Relaxed structures: InN

Hydrostatic pressure was applied to InN. The atoms and the lattice relaxed at each pressure.

InN (F-43m), relaxed in vdW-DF3-opt2 (Quantum ESPRESSO):
{"group": "F-43m", "cell": {"a": 5.025}, "sites": [["In", "4a", 0, 0, 0], ["N", "4c", 0.25, 0.25, 0.25]]}

InN (F-43m), at 2.5 GPa, relaxed in r2SCAN (our DFT code):
{"group": "F-43m", "cell": {"a": 4.971}, "sites": [["In", "4a", 0, 0, 0], ["N", "4c", 0.25, 0.25, 0.25]]}

InN (F-43m), at 2.5 GPa, relaxed in PBEsol (Quantum ESPRESSO):
{"group": "F-43m", "cell": {"a": 4.949}, "sites": [["In", "4a", 0, 0, 0], ["N", "4c", 0.25, 0.25, 0.25]]}

InN (F-43m), at 2.5 GPa, relaxed in AM05 (ABINIT):
{"group": "F-43m", "cell": {"a": 4.959}, "sites": [["In", "4a", 0, 0, 0], ["N", "4c", 0.25, 0.25, 0.25]]}

InN (F-43m), at 2.5 GPa, relaxed in vdW-DF3-opt2 (Quantum ESPRESSO):
{"group": "F-43m", "cell": {"a": 4.993}, "sites": [["In", "4a", 0, 0, 0], ["N", "4c", 0.25, 0.25, 0.25]]}

InN (F-43m), at 2.5 GPa, relaxed in LAK (VASP):
{"group": "F-43m", "cell": {"a": 5.035}, "sites": [["In", "4a", 0, 0, 0], ["N", "4c", 0.25, 0.25, 0.25]]}

InN (F-43m), at 2.5 GPa, relaxed in r2SCANh (VASP):
{"group": "F-43m", "cell": {"a": 4.957}, "sites": [["In", "4a", 0, 0, 0], ["N", "4c", 0.25, 0.25, 0.25]]}

InN (F-43m), at 2.5 GPa, relaxed in HSE06 (VASP):
{"group": "F-43m", "cell": {"a": 4.957}, "sites": [["In", "4a", 0, 0, 0], ["N", "4c", 0.25, 0.25, 0.25]]}

InN (F-43m), at 2.5 GPa, relaxed in LDA (CP2K):
{"group": "F-43m", "cell": {"a": 4.936}, "sites": [["In", "4a", 0, 0, 0], ["N", "4c", 0.25, 0.25, 0.25]]}

InN (F-43m), at 5 GPa, relaxed in PBEsol (Quantum ESPRESSO):
{"group": "F-43m", "cell": {"a": 4.922}, "sites": [["In", "4a", 0, 0, 0], ["N", "4c", 0.25, 0.25, 0.25]]}

InN (F-43m), at 5 GPa, relaxed in AM05 (ABINIT):
{"group": "F-43m", "cell": {"a": 4.931}, "sites": [["In", "4a", 0, 0, 0], ["N", "4c", 0.25, 0.25, 0.25]]}

InN (F-43m), at 5 GPa, relaxed in vdW-DF3-opt2 (Quantum ESPRESSO):
{"group": "F-43m", "cell": {"a": 4.964}, "sites": [["In", "4a", 0, 0, 0], ["N", "4c", 0.25, 0.25, 0.25]]}

InN (F-43m), at 5 GPa, relaxed in LAK (VASP):
{"group": "F-43m", "cell": {"a": 5.006}, "sites": [["In", "4a", 0, 0, 0], ["N", "4c", 0.25, 0.25, 0.25]]}

InN (F-43m), at 5 GPa, relaxed in r2SCANh (VASP):
{"group": "F-43m", "cell": {"a": 4.932}, "sites": [["In", "4a", 0, 0, 0], ["N", "4c", 0.25, 0.25, 0.25]]}

InN (F-43m), at 5 GPa, relaxed in LDA (CP2K):
{"group": "F-43m", "cell": {"a": 4.911}, "sites": [["In", "4a", 0, 0, 0], ["N", "4c", 0.25, 0.25, 0.25]]}

InN (F-43m), at 7.5 GPa, relaxed in r2SCAN (our DFT code):
{"group": "F-43m", "cell": {"a": 4.92}, "sites": [["In", "4a", 0, 0, 0], ["N", "4c", 0.25, 0.25, 0.25]]}

InN (F-43m), at 7.5 GPa, relaxed in PBEsol (Quantum ESPRESSO):
{"group": "F-43m", "cell": {"a": 4.897}, "sites": [["In", "4a", 0, 0, 0], ["N", "4c", 0.25, 0.25, 0.25]]}

InN (F-43m), at 7.5 GPa, relaxed in AM05 (ABINIT):
{"group": "F-43m", "cell": {"a": 4.905}, "sites": [["In", "4a", 0, 0, 0], ["N", "4c", 0.25, 0.25, 0.25]]}

InN (F-43m), at 7.5 GPa, relaxed in vdW-DF3-opt2 (Quantum ESPRESSO):
{"group": "F-43m", "cell": {"a": 4.937}, "sites": [["In", "4a", 0, 0, 0], ["N", "4c", 0.25, 0.25, 0.25]]}

InN (F-43m), at 7.5 GPa, relaxed in LAK (VASP):
{"group": "F-43m", "cell": {"a": 4.979}, "sites": [["In", "4a", 0, 0, 0], ["N", "4c", 0.25, 0.25, 0.25]]}

InN (F-43m), at 7.5 GPa, relaxed in r2SCANh (VASP):
{"group": "F-43m", "cell": {"a": 4.909}, "sites": [["In", "4a", 0, 0, 0], ["N", "4c", 0.25, 0.25, 0.25]]}

InN (F-43m), at 7.5 GPa, relaxed in HSE06 (VASP):
{"group": "F-43m", "cell": {"a": 4.908}, "sites": [["In", "4a", 0, 0, 0], ["N", "4c", 0.25, 0.25, 0.25]]}

InN (F-43m), at 7.5 GPa, relaxed in LDA (CP2K):
{"group": "F-43m", "cell": {"a": 4.887}, "sites": [["In", "4a", 0, 0, 0], ["N", "4c", 0.25, 0.25, 0.25]]}
